Relaxed structures: MnPt3

In MnPt3, one Pt atom in 24 was replaced by Nb or Ru. All runs used one cell of 32 atoms, in which the atoms and the lattice relaxed.

Nb substituting for Pt in MnPt3 (Pm-3m), 1 in 24, spin-polarized, relaxed in r2SCAN:
{"group": "P4/mmm", "cell": {"a": 7.872, "c": 7.773}, "sites": [["Mn", "4j", 0.2605, 0.2605, 0], ["Mn", "4k", 0.2474, 0.2474, 0.5], ["Nb", "1a", 0, 0, 0], ["Pt", "1b", 0, 0, 0.5], ["Pt", "1c", 0.5, 0.5, 0], ["Pt", "1d", 0.5, 0.5, 0.5], ["Pt", "2e", 0, 0.5, 0.5], ["Pt", "2f", 0, 0.5, 0], ["Pt", "8s", 0, 0.2482, 0.2403], ["Pt", "8t", 0.2485, 0.5, 0.2532]]}

Nb substituting for Pt in MnPt3 (Pm-3m), 1 in 24, spin-polarized, relaxed in PBEsol:
{"group": "P4/mmm", "cell": {"a": 7.756, "c": 7.754}, "sites": [["Mn", "4j", 0.2537, 0.2537, 0], ["Mn", "4k", 0.2491, 0.2491, 0.5], ["Nb", "1a", 0, 0, 0], ["Pt", "1b", 0, 0, 0.5], ["Pt", "1c", 0.5, 0.5, 0], ["Pt", "1d", 0.5, 0.5, 0.5], ["Pt", "2e", 0, 0.5, 0.5], ["Pt", "2f", 0, 0.5, 0], ["Pt", "8s", 0, 0.2491, 0.2449], ["Pt", "8t", 0.2492, 0.5, 0.2512]]}

Nb substituting for Pt in MnPt3 (Pm-3m), 1 in 24, spin-polarized, relaxed in r2SCAN+rVV10:
{"group": "P4/mmm", "cell": {"a": 7.838, "c": 7.743}, "sites": [["Mn", "4j", 0.26, 0.26, 0], ["Mn", "4k", 0.2475, 0.2475, 0.5], ["Nb", "1a", 0, 0, 0], ["Pt", "1b", 0, 0, 0.5], ["Pt", "1c", 0.5, 0.5, 0], ["Pt", "1d", 0.5, 0.5, 0.5], ["Pt", "2e", 0, 0.5, 0.5], ["Pt", "2f", 0, 0.5, 0], ["Pt", "8s", 0, 0.2485, 0.2408], ["Pt", "8t", 0.2486, 0.5, 0.2531]]}

Nb substituting for Pt in MnPt3 (Pm-3m), 1 in 24, spin-polarized, relaxed in HSE06:
{"group": "P4/mmm", "cell": {"a": 7.91, "c": 7.752}, "sites": [["Mn", "4j", 0.2618, 0.2618, 0], ["Mn", "4k", 0.2471, 0.2471, 0.5], ["Nb", "1a", 0, 0, 0], ["Pt", "1b", 0, 0, 0.5], ["Pt", "1c", 0.5, 0.5, 0], ["Pt", "1d", 0.5, 0.5, 0.5], ["Pt", "2e", 0, 0.5, 0.5], ["Pt", "2f", 0, 0.5, 0], ["Pt", "8s", 0, 0.2472, 0.2387], ["Pt", "8t", 0.2481, 0.5, 0.2535]]}

Ru substituting for Pt in MnPt3 (Pm-3m), 1 in 24, spin-polarized, relaxed in r2SCAN (doubtful):
{"group": "P4/mmm", "cell": {"a": 7.809, "c": 7.809}, "sites": [["Mn", "4j", 0.2503, 0.2503, 0], ["Mn", "4k", 0.2491, 0.2491, 0.5], ["Pt", "1b", 0, 0, 0.5], ["Pt", "1c", 0.5, 0.5, 0], ["Pt", "1d", 0.5, 0.5, 0.5], ["Pt", "2e", 0, 0.5, 0.5], ["Pt", "2f", 0, 0.5, 0], ["Pt", "8s", 0, 0.248, 0.2457], ["Pt", "8t", 0.2493, 0.5, 0.2506], ["Ru", "1a", 0, 0, 0]]}

Ru substituting for Pt in MnPt3 (Pm-3m), 1 in 24, spin-polarized, relaxed in PBEsol (doubtful):
{"group": "P4/mmm", "cell": {"a": 7.725, "c": 7.748}, "sites": [["Mn", "4j", 0.2478, 0.2478, 0], ["Mn", "4k", 0.2495, 0.2495, 0.5], ["Pt", "1b", 0, 0, 0.5], ["Pt", "1c", 0.5, 0.5, 0], ["Pt", "1d", 0.5, 0.5, 0.5], ["Pt", "2e", 0, 0.5, 0.5], ["Pt", "2f", 0, 0.5, 0], ["Pt", "8s", 0, 0.2484, 0.2465], ["Pt", "8t", 0.2495, 0.5, 0.2501], ["Ru", "1a", 0, 0, 0]]}

Ru substituting for Pt in MnPt3 (Pm-3m), 1 in 24, spin-polarized, relaxed in r2SCAN+rVV10 (doubtful):
{"group": "P4/mmm", "cell": {"a": 7.775, "c": 7.777}, "sites": [["Mn", "4j", 0.25, 0.25, 0], ["Mn", "4k", 0.2491, 0.2491, 0.5], ["Pt", "1b", 0, 0, 0.5], ["Pt", "1c", 0.5, 0.5, 0], ["Pt", "1d", 0.5, 0.5, 0.5], ["Pt", "2e", 0, 0.5, 0.5], ["Pt", "2f", 0, 0.5, 0], ["Pt", "8s", 0, 0.2481, 0.2459], ["Pt", "8t", 0.2494, 0.5, 0.2505], ["Ru", "1a", 0, 0, 0]]}
